Relaxed structures: IrPtNi2Al4

A uniaxial stress strained IrPtNi2Al4 along [110]. Positive strain is tensile. The atoms and the rest of the lattice relaxed, so that the only stress is the imposed one.

IrPtNi2Al4 (I4mm), relaxed in PBEsol:
{"group": "I4mm", "cell": {"a": 4.056, "c": 12.587}, "sites": [["Al", "4b", 0, 0.5, 0.1271], ["Al", "4b", 0, 0.5, 0.3739], ["Ir", "2a", 0, 0, 0.7533], ["Ni", "2a", 0, 0, 0.2462], ["Ni", "2a", 0, 0, 0.9959], ["Pt", "2a", 0, 0, 0.5025]]}

IrPtNi2Al4 (I4mm), -1.5% uniaxial strain along [110], relaxed in r2SCAN:
{"group": "Fmm2", "cell": {"a": 5.657, "b": 5.782, "c": 12.674}, "sites": [["Al", "8b", 0.25, 0.25, 0.1262], ["Al", "8b", 0.25, 0.25, 0.3728], ["Ir", "4a", 0, 0, 0.2464], ["Ni", "4a", 0, 0, 0.0034], ["Ni", "4a", 0, 0, 0.7543], ["Pt", "4a", 0, 0, 0.4978]]}

IrPtNi2Al4 (I4mm), -1.5% uniaxial strain along [110], relaxed in PBEsol:
{"group": "Fmm2", "cell": {"a": 5.65, "b": 5.773, "c": 12.666}, "sites": [["Al", "8b", 0.25, 0.25, 0.1262], ["Al", "8b", 0.25, 0.25, 0.3728], ["Ir", "4a", 0, 0, 0.2467], ["Ni", "4a", 0, 0, 0.0037], ["Ni", "4a", 0, 0, 0.754], ["Pt", "4a", 0, 0, 0.4976]]}

IrPtNi2Al4 (I4mm), +1.5% uniaxial strain along [110], relaxed in r2SCAN:
{"group": "Fmm2", "cell": {"a": 5.712, "b": 5.83, "c": 12.5}, "sites": [["Al", "8b", 0.25, 0.25, 0.1272], ["Al", "8b", 0.25, 0.25, 0.3739], ["Ir", "4a", 0, 0, 0.7534], ["Ni", "4a", 0, 0, 0.2461], ["Ni", "4a", 0, 0, 0.9961], ["Pt", "4a", 0, 0, 0.5024]]}

IrPtNi2Al4 (I4mm), +1.5% uniaxial strain along [110], relaxed in PBEsol:
{"group": "Fmm2", "cell": {"a": 5.706, "b": 5.822, "c": 12.483}, "sites": [["Al", "8b", 0.25, 0.25, 0.1272], ["Al", "8b", 0.25, 0.25, 0.3739], ["Ir", "4a", 0, 0, 0.7532], ["Ni", "4a", 0, 0, 0.2464], ["Ni", "4a", 0, 0, 0.9959], ["Pt", "4a", 0, 0, 0.5024]]}

IrPtNi2Al4 (I4mm), +3% uniaxial strain along [110], relaxed in r2SCAN:
{"group": "Fmm2", "cell": {"a": 5.707, "b": 5.916, "c": 12.338}, "sites": [["Al", "8b", 0.25, 0.25, 0.1273], ["Al", "8b", 0.25, 0.25, 0.3738], ["Ir", "4a", 0, 0, 0.7532], ["Ni", "4a", 0, 0, 0.2466], ["Ni", "4a", 0, 0, 0.9962], ["Pt", "4a", 0, 0, 0.502]]}

IrPtNi2Al4 (I4mm), +3% uniaxial strain along [110], relaxed in PBEsol:
{"group": "Fmm2", "cell": {"a": 5.7, "b": 5.908, "c": 12.327}, "sites": [["Al", "8b", 0.25, 0.25, 0.1272], ["Al", "8b", 0.25, 0.25, 0.3738], ["Ir", "4a", 0, 0, 0.753], ["Ni", "4a", 0, 0, 0.2469], ["Ni", "4a", 0, 0, 0.996], ["Pt", "4a", 0, 0, 0.5021]]}

IrPtNi2Al4 (I4mm), +3% uniaxial strain along [110], other dimensions held, relaxed in r2SCAN:
{"group": "Fmm2", "cell": {"a": 5.744, "b": 5.916, "c": 12.596}, "sites": [["Al", "8b", 0.25, 0.25, 0.1274], ["Al", "8b", 0.25, 0.25, 0.3737], ["Ir", "4a", 0, 0, 0.7539], ["Ni", "4a", 0, 0, 0.2452], ["Ni", "4a", 0, 0, 0.996], ["Pt", "4a", 0, 0, 0.5026]]}

IrPtNi2Al4 (I4mm), +3% uniaxial strain along [110], other dimensions held, relaxed in PBEsol:
{"group": "Fmm2", "cell": {"a": 5.736, "b": 5.908, "c": 12.584}, "sites": [["Al", "8b", 0.25, 0.25, 0.1274], ["Al", "8b", 0.25, 0.25, 0.3737], ["Ir", "4a", 0, 0, 0.7537], ["Ni", "4a", 0, 0, 0.2457], ["Ni", "4a", 0, 0, 0.9956], ["Pt", "4a", 0, 0, 0.5027]]}
